Relaxed structures from a DFT study of interstitial P in HfO2 (Pca21)

They can include metastable forms and reference structures, such as a clean host or a free molecule. Learned potentials proposed many of the starting structures, and made any amorphous part.

A periodic cell (Hf32O64P, charge +4, net moment 1 μB), relaxed in HSE06:
97
Lattice="10.4923 0 0 5.2462 -10.0601 0 5.2462 0 -10.1175" pbc="T T T"
Hf 10.567 -8.926 -10.052
Hf 16.356 -8.946 -10.051
Hf 18.592 -6.157 -10.103
Hf 15.93 -3.891 -10.111
Hf 10.609 -3.775 -10.11
Hf 7.929 -1.264 -10.088
Hf 13.349 -1.262 -10.108
P 13.758 -8.483 -9.967
O 14.602 -9.661 -8.916
O 17.163 -5.226 -8.864
O 14.503 -4.893 -8.864
O 19.777 -9.907 -8.803
O 11.852 -5.148 -8.825
O 9.273 -4.812 -8.85
O 6.589 -0.292 -8.786
O 12.005 -0.212 -8.802
O 13.693 -7.375 -8.611
O 11.157 -7.91 -8.295
O 16.547 -7.877 -8.275
O 8.596 -7.213 -8.33
O 5.96 -2.898 -8.319
O 11.192 -2.818 -8.313
O 13.844 -2.225 -8.311
O 8.573 -2.114 -8.326
Hf 10.292 -6.213 -7.562
Hf 15.621 -6.205 -7.597
Hf 7.705 -3.852 -7.58
Hf 12.784 -8.968 -7.468
Hf 18.264 -8.874 -7.474
Hf 12.92 -3.831 -7.525
Hf 5.055 -1.243 -7.544
Hf 10.334 -1.181 -7.543
O 14.278 -9.921 -6.352
O 14.334 -4.88 -6.357
O 6.455 -5.26 -6.348
O 11.699 -5.234 -6.317
O 9.068 -4.861 -6.324
O 6.4 -0.214 -6.269
O 11.679 -0.183 -6.315
O 9.071 -9.917 -6.237
O 14.945 -7.274 -5.936
O 12.337 -7.899 -5.762
O 9.742 -7.237 -5.784
O 7.141 -2.886 -5.788
O 12.382 -2.872 -5.767
O 4.502 -2.223 -5.752
O 9.77 -2.192 -5.81
O 7.146 -7.918 -5.7
Hf 15.853 -8.898 -5.09
Hf 13.276 -6.216 -5.08
Hf 5.398 -3.9 -5.081
Hf 10.632 -3.867 -5.068
Hf 10.613 -8.899 -4.989
Hf 8.028 -6.211 -5.046
Hf 8.017 -1.215 -5.049
Hf 13.267 -1.223 -5.017
O 14.509 -9.889 -3.806
O 11.857 -5.264 -3.808
O 6.628 -5.231 -3.801
O 9.257 -4.847 -3.811
O 14.48 -4.847 -3.82
O 6.638 -0.211 -3.791
O 11.849 -0.227 -3.816
O 9.243 -9.892 -3.688
O 5.934 -7.883 -3.269
O 13.842 -7.226 -3.312
O 5.955 -2.874 -3.269
O 11.19 -2.882 -3.257
O 8.575 -2.179 -3.251
O 11.195 -7.922 -3.191
O 8.6 -7.206 -3.228
O 3.327 -2.182 -3.207
Hf 7.622 -8.895 -2.68
Hf 12.993 -8.923 -2.587
Hf 10.36 -6.18 -2.617
Hf 7.696 -3.859 -2.572
Hf 12.92 -3.885 -2.563
Hf 5.116 -1.245 -2.553
Hf 5.044 -6.196 -2.545
Hf 10.322 -1.184 -2.525
O 11.693 -5.287 -1.262
O 6.423 -5.176 -1.279
O 9.13 -4.883 -1.306
O 3.839 -4.805 -1.273
O 6.52 -0.263 -1.278
O 1.193 -0.108 -1.257
O 14.323 -9.891 -1.245
O 8.9 -9.618 -1.072
O 12.512 -7.855 -0.776
O 7.287 -7.771 -0.718
O 4.608 -7.197 -0.728
O 1.906 -2.897 -0.743
O 7.18 -2.921 -0.709
O 9.817 -2.199 -0.723
O 4.517 -2.044 -0.707
O 9.665 -7.473 -0.446
Hf 7.919 -5.87 -0.011

A periodic cell (Hf32O64P, charge +3), relaxed in HSE06:
97
Lattice="10.4923 0 0 5.2462 -10.0601 0 5.2462 0 -10.1175" pbc="T T T"
Hf 15.933 -8.88 -10.066
Hf 10.654 -3.86 -10.109
Hf 15.888 -3.892 -10.105
Hf 13.255 -1.238 -10.073
P 10.757 -9.096 -9.091
O 11.837 -5.296 -8.86
O 17.117 -5.226 -8.854
O 14.486 -4.853 -8.856
O 9.221 -4.803 -8.864
O 14.574 -9.881 -8.773
O 12.007 -0.151 -8.814
O 6.685 -0.082 -8.792
O 19.98 -9.903 -8.622
O 16.448 -7.884 -8.261
O 8.608 -7.234 -8.342
O 13.78 -7.214 -8.306
O 5.948 -2.88 -8.314
O 11.211 -2.877 -8.323
O 13.833 -2.184 -8.261
O 8.541 -2.136 -8.297
O 11.162 -8.045 -8.002
Hf 15.557 -6.196 -7.58
Hf 10.254 -6.137 -7.589
Hf 7.694 -3.852 -7.614
Hf 12.933 -3.908 -7.591
Hf 10.349 -1.218 -7.552
Hf 18.169 -8.847 -7.479
Hf 13.138 -8.876 -7.408
Hf 5.076 -1.381 -7.345
O 9.105 -4.843 -6.353
O 11.724 -5.267 -6.33
O 6.49 -5.237 -6.341
O 14.343 -4.859 -6.326
O 6.488 -0.208 -6.306
O 11.673 -0.188 -6.295
O 9.042 -9.92 -6.232
O 14.376 -9.906 -6.192
O 9.765 -7.216 -5.815
O 15.009 -7.231 -5.785
O 12.394 -2.875 -5.805
O 7.106 -2.831 -5.825
O 9.762 -2.218 -5.786
O 7.139 -7.882 -5.72
O 12.455 -7.934 -5.669
O 4.496 -2.223 -5.648
Hf 10.653 -8.901 -5.077
Hf 8.066 -6.201 -5.065
Hf 5.444 -3.91 -5.072
Hf 10.676 -3.896 -5.089
Hf 15.915 -8.899 -4.999
Hf 13.282 -6.21 -5.031
Hf 8.038 -1.228 -5.021
Hf 13.225 -1.196 -4.999
O 9.359 -9.903 -3.761
O 6.636 -5.227 -3.821
O 11.882 -5.241 -3.787
O 9.264 -4.828 -3.809
O 14.453 -4.765 -3.839
O 6.661 -0.23 -3.789
O 11.972 -0.085 -3.805
O 14.611 -9.848 -3.633
O 11.171 -7.892 -3.265
O 8.614 -7.191 -3.301
O 11.211 -2.865 -3.327
O 8.563 -2.195 -3.252
O 13.882 -7.206 -3.162
O 5.941 -2.915 -3.242
O 3.289 -2.125 -3.166
O 5.969 -7.817 -3.128
Hf 7.92 -8.91 -2.567
Hf 5.04 -5.944 -2.579
Hf 12.812 -8.895 -2.544
Hf 10.326 -6.188 -2.527
Hf 7.706 -3.881 -2.523
Hf 12.912 -3.828 -2.523
Hf 10.31 -1.337 -2.491
Hf 5.103 -1.225 -2.502
Hf 5.263 -8.605 -1.367
O 6.472 -5.17 -1.282
O 11.707 -5.205 -1.264
O 9.085 -4.859 -1.271
O 3.834 -4.733 -1.292
O 1.248 -0.236 -1.348
O 9.116 -9.869 -1.212
O 14.21 -9.909 -1.205
O 6.431 -0.189 -1.238
O 7.185 -7.869 -0.834
O 12.405 -7.871 -0.731
O 9.79 -7.215 -0.72
O 4.563 -6.943 -0.701
O 1.87 -2.84 -0.719
O 7.144 -2.843 -0.729
O 4.532 -2.158 -0.675
O 9.754 -2.204 -0.719
Hf 8.03 -6.239 -0.023
Hf 13.244 -6.178 -0.01
Hf 2.818 -1.19 -0.016

A periodic cell (Hf32O64P, charge +2, net moment 1 μB), relaxed in HSE06:
97
Lattice="10.4923 0 0 5.2462 -10.0601 0 5.2462 0 -10.1175" pbc="T T T"
Hf 8.066 -1.173 -10.09
O 19.677 -9.851 -8.868
O 11.81 -5.236 -8.896
O 17.124 -5.186 -8.885
O 9.217 -4.807 -8.87
O 14.493 -4.668 -8.909
O 14.556 -9.871 -8.813
O 6.405 -0.191 -8.827
O 11.862 -0.153 -8.843
O 11.048 -7.904 -8.447
O 8.461 -7.168 -8.294
O 13.739 -6.839 -8.304
O 5.933 -2.882 -8.283
O 11.174 -2.913 -8.32
O 13.699 -2.166 -8.289
O 8.552 -2.119 -8.285
O 16.179 -7.912 -8.186
Hf 15.624 -5.948 -7.662
P 11.812 -9.136 -7.637
Hf 18.18 -8.902 -7.553
Hf 10.242 -6.145 -7.604
Hf 12.905 -3.925 -7.601
Hf 7.708 -3.816 -7.573
Hf 4.892 -1.293 -7.588
Hf 10.376 -1.263 -7.553
Hf 14.112 -8.462 -7.318
O 9.059 -9.909 -6.317
O 11.708 -5.273 -6.343
O 6.485 -5.219 -6.326
O 9.09 -4.871 -6.344
O 14.362 -4.856 -6.337
O 6.473 -0.379 -6.345
O 11.757 -0.24 -6.292
O 14.524 -10.015 -6.154
O 15.035 -7.285 -5.862
O 9.805 -7.228 -5.819
O 12.409 -2.91 -5.779
O 9.782 -2.28 -5.804
O 4.507 -2.213 -5.766
O 12.535 -7.96 -5.68
O 7.177 -7.923 -5.727
O 7.188 -2.912 -5.731
Hf 10.677 -8.916 -5.076
Hf 8.06 -6.225 -5.052
Hf 10.676 -3.906 -5.051
Hf 13.272 -6.196 -5.031
Hf 5.431 -3.868 -5.036
Hf 8.077 -1.238 -5.013
Hf 13.283 -1.217 -5.034
Hf 16.024 -8.956 -4.919
O 9.298 -9.886 -3.792
O 6.647 -5.248 -3.808
O 11.906 -5.24 -3.793
O 9.279 -4.871 -3.811
O 14.518 -4.849 -3.807
O 6.668 -0.21 -3.818
O 14.545 -9.894 -3.727
O 11.935 -0.211 -3.74
O 11.192 -7.905 -3.253
O 13.841 -7.201 -3.256
O 5.964 -7.907 -3.186
O 8.583 -7.205 -3.242
O 5.948 -2.871 -3.247
O 11.197 -2.881 -3.242
O 3.337 -2.178 -3.226
O 8.593 -2.196 -3.228
Hf 12.935 -8.887 -2.565
Hf 7.736 -8.876 -2.482
Hf 5.069 -6.188 -2.537
Hf 10.326 -6.214 -2.526
Hf 7.691 -3.875 -2.543
Hf 12.948 -3.857 -2.532
Hf 5.08 -1.18 -2.537
Hf 10.329 -1.21 -2.493
O 14.296 -9.869 -1.275
O 6.458 -5.212 -1.293
O 11.717 -5.213 -1.277
O 3.848 -4.818 -1.28
O 9.096 -4.823 -1.299
O 6.462 -0.193 -1.282
O 9.101 -9.855 -1.231
O 1.225 -0.201 -1.233
O 7.128 -7.882 -0.716
O 12.379 -7.888 -0.702
O 4.493 -7.171 -0.744
O 9.758 -7.19 -0.701
O 7.139 -2.863 -0.735
O 1.92 -2.83 -0.717
O 4.518 -2.134 -0.691
O 9.765 -2.126 -0.678
Hf 5.301 -8.901 -0.144
Hf 7.999 -6.164 -0.062
Hf 10.663 -3.818 -0.051
Hf 10.662 -8.896 -0.042
Hf 13.263 -6.183 -0.025
Hf 5.401 -3.862 -0.031
Hf 7.978 -1.156 -0.006

A periodic cell (Hf32O64P, charge +1), relaxed in HSE06:
97
Lattice="10.4923 0 0 5.2462 -10.0601 0 5.2462 0 -10.1175" pbc="T T T"
Hf 8.052 -1.156 -10.078
Hf 13.242 -1.156 -10.102
O 19.678 -9.798 -8.884
O 11.855 -5.198 -8.885
O 17.124 -5.18 -8.873
O 9.226 -4.788 -8.869
O 14.508 -4.688 -8.889
O 6.419 -0.127 -8.873
O 14.525 -9.855 -8.791
O 11.86 -0.168 -8.835
O 11.045 -7.751 -8.628
O 13.801 -6.921 -8.363
O 8.461 -7.143 -8.287
O 11.196 -2.896 -8.31
O 5.954 -2.846 -8.272
O 8.556 -2.121 -8.28
O 13.756 -2.134 -8.28
O 16.253 -7.925 -8.198
P 11.588 -8.974 -7.709
Hf 15.624 -6.014 -7.66
Hf 18.179 -8.893 -7.562
Hf 10.238 -6.106 -7.6
Hf 12.946 -3.882 -7.597
Hf 7.694 -3.809 -7.562
Hf 10.374 -1.245 -7.557
Hf 4.977 -1.186 -7.533
Hf 13.929 -8.515 -7.258
O 9.031 -9.937 -6.291
O 6.479 -5.258 -6.327
O 11.714 -5.274 -6.339
O 9.094 -4.871 -6.34
O 14.359 -4.886 -6.338
O 11.766 -0.251 -6.298
O 14.552 -10.031 -6.153
O 6.507 -0.573 -6.173
O 14.998 -7.314 -5.891
O 9.808 -7.245 -5.846
O 12.412 -2.925 -5.766
O 4.493 -2.255 -5.766
O 9.785 -2.289 -5.809
O 7.174 -7.928 -5.725
O 7.234 -3.011 -5.676
O 12.547 -7.963 -5.645
Hf 10.715 -8.989 -5.152
Hf 8.072 -6.236 -5.059
Hf 10.674 -3.906 -5.05
Hf 13.27 -6.181 -5.017
Hf 5.436 -3.881 -5.043
Hf 8.056 -1.256 -5.009
Hf 13.287 -1.236 -5.03
Hf 16.018 -8.967 -4.948
O 9.314 -9.896 -3.798
O 6.649 -5.267 -3.801
O 11.909 -5.231 -3.781
O 9.285 -4.878 -3.808
O 14.519 -4.847 -3.805
O 6.678 -0.208 -3.751
O 11.93 -0.217 -3.761
O 14.538 -9.895 -3.737
O 11.195 -7.896 -3.274
O 8.585 -7.208 -3.253
O 13.842 -7.194 -3.262
O 5.955 -7.918 -3.203
O 5.942 -2.877 -3.239
O 11.2 -2.878 -3.248
O 3.337 -2.172 -3.202
O 8.591 -2.212 -3.205
Hf 12.918 -8.872 -2.558
Hf 7.746 -8.89 -2.517
Hf 5.07 -6.192 -2.545
Hf 10.331 -6.228 -2.527
Hf 7.688 -3.885 -2.543
Hf 12.946 -3.849 -2.515
Hf 5.093 -1.17 -2.523
Hf 10.317 -1.214 -2.51
O 14.287 -9.882 -1.289
O 6.444 -5.206 -1.285
O 11.707 -5.202 -1.265
O 3.847 -4.809 -1.273
O 9.084 -4.826 -1.289
O 1.227 -0.208 -1.269
O 9.091 -9.851 -1.225
O 6.453 -0.178 -1.247
O 7.127 -7.87 -0.784
O 4.461 -7.177 -0.789
O 12.367 -7.873 -0.7
O 9.761 -7.192 -0.715
O 7.146 -2.854 -0.732
O 1.923 -2.827 -0.705
O 4.524 -2.121 -0.667
O 9.775 -2.124 -0.682
Hf 5.299 -8.898 -0.216
Hf 7.995 -6.172 -0.067
Hf 10.652 -8.887 -0.01
Hf 13.258 -6.175 -0.019
Hf 5.414 -3.844 -0.021
Hf 10.662 -3.806 -0.019

A periodic cell (Hf32O64P, net moment 1 μB), relaxed in HSE06:
97
Lattice="10.4923 0 0 5.2462 -10.0601 0 5.2462 0 -10.1175" pbc="T T T"
Hf 13.283 -6.245 -10.097
Hf 18.552 -6.23 -10.063
Hf 10.7 -3.883 -10.043
P 11 -7.348 -9.059
O 19.776 -9.855 -8.954
O 14.527 -9.864 -8.872
O 12.128 -4.941 -8.901
O 11.898 -0.193 -8.888
O 6.634 -0.112 -8.923
O 17.17 -5.224 -8.836
O 14.619 -4.872 -8.823
O 9.245 -4.735 -8.761
O 16.421 -7.908 -8.307
O 13.763 -7.211 -8.261
O 5.946 -2.825 -8.328
O 11.198 -2.816 -8.263
O 8.543 -2.103 -8.253
O 13.831 -2.134 -8.343
O 8.519 -7.156 -8.19
Hf 18.178 -8.897 -7.613
Hf 15.587 -6.209 -7.567
Hf 7.649 -3.808 -7.587
Hf 10.339 -1.163 -7.592
Hf 5.081 -1.125 -7.637
Hf 13.017 -8.945 -7.535
O 11.173 -7.871 -7.486
Hf 13.018 -3.788 -7.536
Hf 10.145 -6.028 -7.279
O 9.125 -9.834 -6.378
O 6.508 -0.236 -6.355
O 11.743 -0.188 -6.365
O 14.369 -9.878 -6.338
O 6.429 -5.204 -6.303
O 11.702 -5.178 -6.277
O 14.327 -4.846 -6.291
O 8.975 -4.744 -6.196
O 7.176 -7.904 -5.774
O 15.055 -7.195 -5.763
O 7.125 -2.85 -5.764
O 4.52 -2.177 -5.849
O 12.401 -2.841 -5.722
O 9.809 -2.144 -5.735
O 12.561 -8.015 -5.519
O 9.748 -7.096 -5.537
Hf 10.703 -8.862 -5.101
Hf 15.918 -8.901 -5.078
Hf 8.027 -1.183 -5.073
Hf 13.315 -1.16 -5.081
Hf 7.957 -6.214 -4.96
Hf 13.307 -6.213 -5.012
Hf 5.392 -3.839 -5.048
Hf 10.67 -3.821 -4.978
O 11.876 -0.229 -3.866
O 9.299 -9.878 -3.847
O 14.503 -9.881 -3.842
O 6.614 -5.22 -3.751
O 11.909 -5.24 -3.762
O 14.527 -4.849 -3.757
O 6.628 -0.214 -3.818
O 9.265 -4.834 -3.737
O 5.946 -7.932 -3.282
O 5.946 -2.869 -3.253
O 3.333 -2.183 -3.258
O 8.567 -2.219 -3.286
O 11.148 -7.923 -3.202
O 8.535 -7.174 -3.18
O 13.819 -7.179 -3.21
O 11.221 -2.924 -3.19
Hf 7.739 -8.93 -2.598
Hf 12.908 -8.872 -2.584
Hf 10.292 -1.25 -2.638
Hf 5.084 -6.246 -2.506
Hf 10.314 -6.204 -2.508
Hf 7.684 -3.882 -2.501
Hf 12.991 -3.892 -2.481
Hf 5.085 -1.182 -2.537
O 14.278 -9.976 -1.401
O 1.329 -0.402 -1.412
O 9.122 -9.888 -1.294
O 6.466 -0.188 -1.291
O 6.458 -5.272 -1.227
O 11.726 -5.254 -1.242
O 3.869 -4.906 -1.203
O 9.082 -4.83 -1.231
O 7.202 -7.995 -0.879
O 4.516 -7.349 -0.809
O 7.144 -2.846 -0.762
O 12.434 -7.907 -0.7
O 9.799 -7.191 -0.686
O 1.979 -2.93 -0.659
O 4.563 -2.188 -0.702
O 9.817 -2.156 -0.733
Hf 5.396 -9.214 -0.317
Hf 10.671 -8.892 -0.025
Hf 10.671 -3.875 -0.001
Hf 2.842 -1.205 -0.012
Hf 8.01 -1.194 -0.038

A periodic cell (Hf32O64P, charge -1), relaxed in HSE06:
97
Lattice="10.4923 0 0 5.2462 -10.0601 0 5.2462 0 -10.1175" pbc="T T T"
Hf 13.18 -6.241 -10.107
Hf 18.557 -6.248 -10.099
Hf 10.669 -3.866 -10.074
Hf 15.905 -3.847 -10.091
Hf 8.024 -1.179 -10.092
O 6.338 -0.671 -9.185
O 11.023 -7.242 -9.037
O 19.571 -9.831 -8.939
O 11.798 -0.232 -8.876
O 14.446 -9.842 -8.769
O 17.162 -5.251 -8.847
O 12.003 -5.039 -8.847
O 9.264 -4.83 -8.831
O 14.557 -4.793 -8.847
O 16.391 -7.927 -8.278
O 13.834 -7.055 -8.323
O 11.219 -2.862 -8.262
O 8.584 -2.178 -8.295
O 13.837 -2.134 -8.317
O 8.516 -7.17 -8.211
O 5.914 -2.974 -8.177
P 11.254 -8.425 -7.842
Hf 18.169 -8.929 -7.618
Hf 15.627 -6.122 -7.638
Hf 7.687 -3.852 -7.576
Hf 13.02 -3.825 -7.572
Hf 10.344 -1.22 -7.583
Hf 5.1 -1.092 -7.647
Hf 10.243 -6.136 -7.453
Hf 13.568 -8.624 -7.171
O 6.628 -0.219 -6.362
O 11.803 -0.248 -6.355
O 9.119 -9.876 -6.332
O 6.469 -5.264 -6.286
O 11.746 -5.253 -6.294
O 14.391 -4.872 -6.308
O 9.065 -4.834 -6.281
O 14.552 -10.034 -6.168
O 14.938 -7.381 -5.97
O 7.186 -7.917 -5.76
O 9.812 -2.256 -5.765
O 4.583 -2.164 -5.771
O 7.198 -2.909 -5.733
O 12.455 -2.908 -5.725
O 9.809 -7.097 -5.558
O 12.55 -7.953 -5.428
Hf 10.704 -8.88 -5.089
Hf 13.344 -1.2 -5.076
Hf 16.019 -8.959 -5.024
Hf 8.024 -6.213 -4.991
Hf 13.293 -6.132 -4.987
Hf 10.68 -3.887 -5.013
Hf 5.44 -3.846 -5.049
Hf 8.05 -1.221 -5.021
O 11.928 -0.222 -3.853
O 9.308 -9.879 -3.809
O 14.542 -9.869 -3.754
O 6.657 -5.209 -3.758
O 14.541 -4.837 -3.781
O 6.667 -0.197 -3.797
O 11.913 -5.231 -3.746
O 9.284 -4.838 -3.75
O 5.98 -7.883 -3.315
O 13.831 -7.167 -3.27
O 11.168 -7.929 -3.151
O 8.548 -7.178 -3.184
O 5.957 -2.86 -3.246
O 11.21 -2.889 -3.224
O 3.337 -2.173 -3.225
O 8.568 -2.203 -3.244
Hf 7.732 -8.922 -2.556
Hf 12.96 -8.861 -2.532
Hf 5.063 -6.238 -2.51
Hf 10.301 -6.228 -2.474
Hf 7.701 -3.877 -2.493
Hf 12.957 -3.855 -2.476
Hf 5.095 -1.178 -2.521
Hf 10.309 -1.206 -2.535
O 1.234 -0.192 -1.413
O 14.312 -9.953 -1.295
O 6.464 -0.19 -1.276
O 9.1 -9.881 -1.249
O 6.413 -5.256 -1.227
O 11.696 -5.231 -1.232
O 3.841 -4.877 -1.237
O 9.037 -4.879 -1.232
O 4.373 -7.356 -0.931
O 7.164 -7.95 -0.821
O 9.752 -2.221 -0.757
O 12.361 -7.914 -0.67
O 9.752 -7.202 -0.667
O 1.934 -2.892 -0.695
O 7.135 -2.876 -0.73
O 4.554 -2.185 -0.711
Hf 5.4 -8.992 -0.1
Hf 10.628 -8.905 -0.003
Hf 7.998 -1.175 -0.018

A periodic cell (Hf32O64P, charge -2, net moment 1 μB), relaxed in HSE06:
97
Lattice="10.4923 0 0 5.2462 -10.0601 0 5.2462 0 -10.1175" pbc="T T T"
Hf 13.104 -6.27 -10.063
Hf 18.555 -6.239 -10.111
Hf 15.891 -3.859 -10.084
Hf 10.676 -3.841 -10.074
Hf 8.016 -1.171 -10.096
O 11.134 -7.018 -9.247
O 6.382 -0.6 -9.128
O 19.584 -9.834 -8.926
O 17.161 -5.247 -8.855
O 9.249 -4.793 -8.855
O 11.808 -0.216 -8.865
O 14.447 -9.831 -8.774
O 12.042 -4.936 -8.846
O 14.568 -4.797 -8.824
O 16.407 -7.919 -8.292
O 8.525 -7.157 -8.269
O 13.828 -7.074 -8.309
O 11.22 -2.824 -8.254
O 8.576 -2.172 -8.29
O 13.847 -2.128 -8.311
O 5.924 -2.958 -8.181
P 11.147 -8.407 -7.771
Hf 18.184 -8.915 -7.622
Hf 15.624 -6.142 -7.638
Hf 7.69 -3.852 -7.576
Hf 10.33 -1.204 -7.581
Hf 5.116 -1.083 -7.62
Hf 10.297 -6.121 -7.531
Hf 13.047 -3.792 -7.543
Hf 13.48 -8.642 -7.185
O 11.789 -0.246 -6.352
O 9.094 -9.903 -6.318
O 6.477 -5.287 -6.299
O 11.754 -5.255 -6.3
O 14.398 -4.886 -6.301
O 9.086 -4.838 -6.295
O 6.629 -0.383 -6.264
O 14.519 -10.024 -6.174
O 14.924 -7.404 -5.985
O 7.186 -7.919 -5.775
O 9.818 -2.256 -5.76
O 4.56 -2.21 -5.774
O 7.226 -2.966 -5.703
O 12.446 -2.913 -5.706
O 9.821 -7.126 -5.59
O 12.555 -7.979 -5.424
Hf 10.723 -8.915 -5.104
Hf 5.456 -3.866 -5.052
Hf 13.342 -1.214 -5.062
Hf 16.006 -8.959 -5.033
Hf 8.059 -6.23 -5.018
Hf 13.287 -6.144 -5
Hf 10.675 -3.901 -5.014
Hf 8.059 -1.248 -4.997
O 9.321 -9.902 -3.811
O 6.663 -5.234 -3.767
O 11.917 -5.232 -3.752
O 14.541 -4.846 -3.789
O 11.926 -0.233 -3.847
O 14.556 -9.881 -3.748
O 9.286 -4.853 -3.749
O 6.688 -0.199 -3.75
O 5.975 -7.886 -3.331
O 13.832 -7.174 -3.297
O 5.952 -2.865 -3.254
O 8.555 -7.205 -3.212
O 11.201 -2.89 -3.216
O 3.336 -2.178 -3.21
O 8.575 -2.22 -3.211
O 11.17 -7.924 -3.148
Hf 7.728 -8.938 -2.576
Hf 12.966 -8.849 -2.513
Hf 5.06 -6.242 -2.525
Hf 10.28 -6.248 -2.458
Hf 7.695 -3.896 -2.489
Hf 12.944 -3.854 -2.48
Hf 5.107 -1.181 -2.511
Hf 10.311 -1.203 -2.504
O 1.238 -0.198 -1.38
O 14.3 -9.956 -1.286
O 9.096 -9.883 -1.256
O 3.831 -4.877 -1.253
O 6.455 -0.182 -1.252
O 6.392 -5.232 -1.242
O 11.683 -5.228 -1.236
O 9.016 -4.878 -1.22
O 14.821 -7.388 -0.98
O 7.18 -7.957 -0.878
O 12.342 -7.895 -0.678
O 9.727 -7.206 -0.661
O 1.93 -2.886 -0.69
O 7.132 -2.85 -0.748
O 4.553 -2.175 -0.702
O 9.765 -2.215 -0.725
Hf 5.433 -8.901 -0.053
Hf 10.621 -8.896 -0.001
Hf 8.01 -1.165 -0.008

A periodic cell (Hf32O64P, charge -3), relaxed in HSE06:
97
Lattice="10.4923 0 0 5.2462 -10.0601 0 5.2462 0 -10.1175" pbc="T T T"
Hf 10.93 -8.808 -9.957
Hf 8.068 -1.073 -10.049
P 13.458 -8.374 -9.456
O 9.781 -0.406 -9.177
O 19.863 -9.853 -8.921
O 11.866 -5.314 -8.928
O 17.117 -5.244 -8.893
O 14.474 -4.975 -8.905
O 9.248 -4.802 -8.879
O 12.098 -0.116 -8.86
O 6.595 -0.399 -8.73
O 11.235 -2.937 -8.358
O 16.329 -7.914 -8.253
O 8.5 -7.115 -8.258
O 5.885 -2.96 -8.274
O 13.832 -2.226 -8.334
O 8.558 -2.225 -8.244
O 11.01 -7.968 -7.997
Hf 18.254 -8.868 -7.617
Hf 10.288 -6.133 -7.591
Hf 12.963 -3.961 -7.635
Hf 7.664 -3.883 -7.617
Hf 10.42 -1.295 -7.567
Hf 5.06 -1.196 -7.605
Hf 15.505 -6.229 -7.5
Hf 12.786 -8.724 -7.205
O 13.53 -6.796 -7.165
O 9.078 -9.88 -6.377
O 14.335 -9.883 -6.444
O 9.072 -4.831 -6.352
O 11.748 -0.218 -6.367
O 6.455 -5.244 -6.342
O 11.677 -5.167 -6.342
O 14.41 -4.66 -6.291
O 6.395 -0.164 -6.221
O 12.383 -2.839 -5.874
O 7.228 -7.935 -5.803
O 9.833 -7.143 -5.75
O 7.172 -2.872 -5.779
O 9.779 -2.175 -5.735
O 4.574 -2.14 -5.749
O 15.236 -7.117 -5.557
O 12.427 -7.984 -5.275
Hf 15.934 -8.937 -5.136
Hf 8.036 -6.21 -5.091
Hf 13.404 -6.198 -5.079
Hf 8.025 -1.172 -5.078
Hf 13.303 -1.211 -5.118
Hf 10.573 -8.855 -4.962
Hf 5.424 -3.865 -5.036
Hf 10.688 -3.843 -5.038
O 9.229 -9.909 -3.86
O 14.517 -9.878 -3.887
O 6.71 -5.243 -3.798
O 11.962 -5.208 -3.828
O 14.592 -4.885 -3.769
O 9.279 -4.824 -3.847
O 6.632 -0.234 -3.77
O 11.897 -0.248 -3.829
O 16.414 -7.998 -3.415
O 8.624 -7.244 -3.376
O 3.335 -2.218 -3.351
O 5.973 -2.851 -3.282
O 8.594 -2.134 -3.274
O 11.212 -2.868 -3.238
O 11.111 -7.96 -3.112
O 13.859 -7.193 -3.107
Hf 7.67 -8.887 -2.613
Hf 12.926 -8.893 -2.554
Hf 10.359 -6.171 -2.592
Hf 7.691 -3.793 -2.584
Hf 5.064 -1.166 -2.55
Hf 13.015 -3.86 -2.505
Hf 10.33 -1.139 -2.53
Hf 5.188 -6.383 -2.426
O 9.079 -9.93 -1.441
O 14.289 -9.907 -1.37
O 9.128 -4.723 -1.357
O 6.849 -7.428 -1.343
O 11.734 -5.186 -1.306
O 6.424 -5.033 -1.334
O 3.843 -4.917 -1.266
O 6.436 -0.205 -1.265
O 1.22 -0.096 -1.264
O 9.855 -7.047 -0.86
O 4.456 -2.29 -0.897
O 12.422 -7.9 -0.701
O 1.924 -2.833 -0.699
O 7.174 -2.808 -0.738
O 9.834 -2.144 -0.731
O 4.562 -7.218 -0.53
Hf 7.99 -6.072 -0.223
Hf 5.372 -3.821 -0.051
Hf 10.633 -8.854 -0.01
Hf 13.269 -6.215 -0.013
Hf 10.69 -3.849 -0.019
Hf 8.072 -1.122 -0.036
